Relaxed structures: Ga2NAs

In Ga2NAs, one N atom in 7 was replaced by C or Sn. All runs used one cell of 28 atoms, in which the atoms and the lattice relaxed.

Sn substituting for N in Ga2NAs (R3m), 1 in 7, relaxed in PBEsol:
{"group": "R3", "cell": {"a": 9.664, "c": 18.325}, "sites": [["As", "3a", 0, 0, 0.9483], ["As", "9b", 0.0527, 0.2542, 0.6168], ["As", "9b", 0.1373, 0.7175, 0.9474], ["Ga", "3a", 0, 0, 0.0871], ["Ga", "3a", 0, 0, 0.5839], ["Ga", "9b", 0.0416, 0.2367, 0.7497], ["Ga", "9b", 0.0499, 0.2343, 0.2222], ["Ga", "9b", 0.1057, 0.7238, 0.0829], ["Ga", "9b", 0.1439, 0.7091, 0.5498], ["N", "9b", 0.0464, 0.2217, 0.1158], ["N", "9b", 0.1437, 0.6976, 0.4435], ["Sn", "3a", 0, 0, 0.4461]]}
